Crystal record: Mg2RuCu (P4/mmm)

This crystal was modelled from Mg2RhCu (P4/mmm) by replacing Rh by Ru.

Method
The DFT code relaxed the cell in r2SCAN, with the DFT code's soft PAW datasets, plane waves to 500 eV, Gaussian smearing of 0.1 eV. A copy was also relaxed with the hybrid HSE06 and PBEsol.

Computing times, on virtual CPUs of a shared AMD EPYC server
Method | k-points | One run
r2SCAN | 9×9×13 | 24 s on 1 CPU
PBEsol | 9×9×13 | 20 s on 1 CPU
r2SCAN (second run) | 9×9×13 | 15 s on 1 CPU
HSE06 | 7×7×11 | 20 s on 4 CPUs
HSE03 | 7×7×11 | 23 s on 4 CPUs
PBEsol+DMFT (w2dynamics) | 18×14×14 | not given
One run is the wall time to compute the 4-atom cell from scratch, at fixed geometry with those k-points, plus any analysis of its bands, orbitals and charges, which differs between methods. DMFT's k-points and times are for primitive cells, which can have fewer atoms, and one run covers its bands and all the iterations of its loop.

HSE06 tends to make a metal's bands too wide and its moments too large, so a GGA is often nearer to measurement. The density of states is a broadened average over interpolated bands, and can be 20% or more from the value at the Fermi level itself.

Structure
data_Mg2RuCu
_symmetry_space_group_name_H-M 'P4/mmm'
_symmetry_Int_Tables_number 123
_cell_length_a 4.159
_cell_length_b 4.159
_cell_length_c 3.431
_cell_angle_alpha 90
_cell_angle_beta 90
_cell_angle_gamma 90
loop_
_atom_site_label
_atom_site_fract_x
_atom_site_fract_y
_atom_site_fract_z
Mg1 0 0.5 0.5
Cu1 0.5 0.5 0
Ru1 0 0 0

Properties
Formation energy (eV/atom): r2SCAN gives −0.007, HSE06 gives −0.067, PBEsol gives 0.036
Volume per atom (Å³): r2SCAN gives 14.84, HSE06 gives 14.93, PBEsol gives 14.70
Bulk modulus (GPa): r2SCAN gives 107, HSE06 gives 103, PBEsol gives 107
Density of states at E_F (states/eV per atom): r2SCAN gives 0.44, HSE06 gives 0.31, PBEsol gives 0.46
Shear modulus (GPa): r2SCAN gives 60, HSE06 gives 59, PBEsol gives 59
Debye temperature from elasticity (K): r2SCAN gives 427, HSE06 gives 423, PBEsol gives 423

It has no band gap in r2SCAN, and the states at the Fermi level are mainly Ru d. It has none in HSE06 or HSE03 either. Dynamical mean-field theory (PBEsol+DMFT in w2dynamics; U = 4.7 eV and J = 0.62 eV on Ru d) describes the paramagnet at 600 K. Such results depend on U and J. The paramagnet is a Fermi liquid. It has a mass enhancement of 1.2 and no large unscreened d moment.

Stability
At 0 K, PBEsol finds no imaginary vibration at the zone centre, though the machine-learned potential MACE-MPA-0 finds it unstable, with imaginary vibration in a supercell of 32 atoms (down to 67i cm⁻¹).